Relaxed structures: WSi2

In WSi2, every W atom was replaced by V, Nb, Mo or Ta. Each began in the structure of WSi2, and the atoms and the lattice relaxed within its symmetry.

NbSi2 (I4/mmm), held on the lattice of WSi2, relaxed in PBEsol (VASP):
{"group": "I4/mmm", "cell": {"a": 3.204, "c": 7.82}, "sites": [["Nb", "2a", 0, 0, 0], ["Si", "4e", 0, 0, 0.3319]]}
